Relaxed structures: YScAl2N4

In YScAl2N4, one Sc atom in 4 was replaced by Mg, Ti or Sn. All runs used one cell of 32 atoms, in which the atoms and the lattice relaxed.

Mg substituting for Sc in YScAl2N4 (P2/m), 1 in 4, relaxed in r2SCAN (VASP):
{"group": "C2/m", "cell": {"a": 12.373, "b": 6.239, "c": 8.769, "beta": 90.33}, "sites": [["Al", "2c", 0, 0, 0.5], ["Al", "2d", 0, 0.5, 0.5], ["Al", "4i", 0.2489, 0, 0.0014], ["Al", "8j", 0.1256, 0.2482, 0.2482], ["Mg", "2a", 0, 0, 0], ["N", "4i", 0.0128, 0.5, 0.2561], ["N", "4i", 0.0146, 0, 0.2602], ["N", "4i", 0.2388, 0.5, 0.2449], ["N", "4i", 0.2391, 0, 0.2445], ["N", "8j", 0.1189, 0.2515, 0.4885], ["N", "8j", 0.1329, 0.2513, 0.0148], ["Sc", "2b", 0, 0.5, 0], ["Sc", "4i", 0.2491, 0.5, 0.4998], ["Y", "8j", 0.1229, 0.2474, 0.7535]]}

Mg substituting for Sc in YScAl2N4 (P2/m), 1 in 4, relaxed in PBEsol (VASP):
{"group": "C2/m", "cell": {"a": 12.32, "b": 6.229, "c": 8.745, "beta": 90.51}, "sites": [["Al", "2c", 0, 0, 0.5], ["Al", "2d", 0, 0.5, 0.5], ["Al", "4i", 0.2492, 0, 0.0013], ["Al", "8j", 0.1257, 0.2485, 0.2486], ["Mg", "2a", 0, 0, 0], ["N", "4i", 0.0124, 0.5, 0.2554], ["N", "4i", 0.0143, 0, 0.2603], ["N", "4i", 0.2393, 0.5, 0.2457], ["N", "4i", 0.2396, 0, 0.2454], ["N", "8j", 0.1195, 0.2517, 0.4889], ["N", "8j", 0.1327, 0.252, 0.0145], ["Sc", "2b", 0, 0.5, 0], ["Sc", "4i", 0.2491, 0.5, 0.4999], ["Y", "8j", 0.123, 0.2475, 0.7533]]}

Ti substituting for Sc in YScAl2N4 (P2/m), 1 in 4, spin-polarized, relaxed in r2SCAN (VASP):
{"group": "C2/m", "cell": {"a": 12.379, "b": 6.221, "c": 8.738, "beta": 90.44}, "sites": [["Al", "2c", 0, 0, 0.5], ["Al", "2d", 0, 0.5, 0.5], ["Al", "4i", 0.2448, 0, 0.0023], ["Al", "8j", 0.1248, 0.2499, 0.2485], ["N", "4i", 0.0124, 0.5, 0.2559], ["N", "4i", 0.0126, 0, 0.2479], ["N", "4i", 0.2371, 0.5, 0.2391], ["N", "4i", 0.2377, 0, 0.2415], ["N", "8j", 0.1177, 0.2481, 0.4861], ["N", "8j", 0.1281, 0.241, 0.0132], ["Sc", "2b", 0, 0.5, 0], ["Sc", "4i", 0.2495, 0.5, 0.4995], ["Ti", "2a", 0, 0, 0], ["Y", "8j", 0.1244, 0.2496, 0.7509]]}

Ti substituting for Sc in YScAl2N4 (P2/m), 1 in 4, spin-polarized, relaxed in PBEsol (VASP):
{"group": "C2/m", "cell": {"a": 12.318, "b": 6.201, "c": 8.715, "beta": 90.66}, "sites": [["Al", "2c", 0, 0, 0.5], ["Al", "2d", 0, 0.5, 0.5], ["Al", "4i", 0.2459, 0, 0.0016], ["Al", "8j", 0.1249, 0.25, 0.2484], ["N", "4i", 0.012, 0.5, 0.255], ["N", "4i", 0.0121, 0, 0.246], ["N", "4i", 0.2373, 0.5, 0.24], ["N", "4i", 0.2379, 0, 0.2423], ["N", "8j", 0.118, 0.248, 0.4865], ["N", "8j", 0.1276, 0.2414, 0.0124], ["Sc", "2b", 0, 0.5, 0], ["Sc", "4i", 0.2495, 0.5, 0.4995], ["Ti", "2a", 0, 0, 0], ["Y", "8j", 0.1245, 0.2497, 0.7507]]}

Sn substituting for Sc in YScAl2N4 (P2/m), 1 in 4, relaxed in r2SCAN (VASP):
{"group": "C2/m", "cell": {"a": 12.464, "b": 6.239, "c": 8.77, "beta": 90.03}, "sites": [["Al", "2c", 0, 0, 0.5], ["Al", "2d", 0, 0.5, 0.5], ["Al", "4i", 0.2474, 0, 0.0024], ["Al", "8j", 0.1264, 0.2528, 0.2515], ["N", "4i", 0.0127, 0.5, 0.256], ["N", "4i", 0.0153, 0, 0.2523], ["N", "4i", 0.2376, 0.5, 0.2394], ["N", "4i", 0.2396, 0, 0.2422], ["N", "8j", 0.117, 0.248, 0.4858], ["N", "8j", 0.1318, 0.2452, 0.0151], ["Sc", "2b", 0, 0.5, 0], ["Sc", "4i", 0.2494, 0, 0.4996], ["Sn", "2a", 0, 0, 0], ["Y", "8j", 0.1247, 0.2507, 0.7482]]}

Sn substituting for Sc in YScAl2N4 (P2/m), 1 in 4, relaxed in PBEsol (VASP):
{"group": "C2/m", "cell": {"a": 12.414, "b": 6.226, "c": 8.744, "beta": 90.2}, "sites": [["Al", "2c", 0, 0, 0.5], ["Al", "2d", 0, 0.5, 0.5], ["Al", "4i", 0.2482, 0, 0.0022], ["Al", "8j", 0.1267, 0.2527, 0.252], ["N", "4i", 0.0125, 0.5, 0.2553], ["N", "4i", 0.0156, 0, 0.2531], ["N", "4i", 0.2383, 0.5, 0.2406], ["N", "4i", 0.2404, 0, 0.2434], ["N", "8j", 0.1177, 0.2483, 0.4867], ["N", "8j", 0.132, 0.2463, 0.0152], ["Sc", "2b", 0, 0.5, 0], ["Sc", "4i", 0.2495, 0, 0.4996], ["Sn", "2a", 0, 0, 0], ["Y", "8j", 0.1244, 0.2506, 0.7484]]}
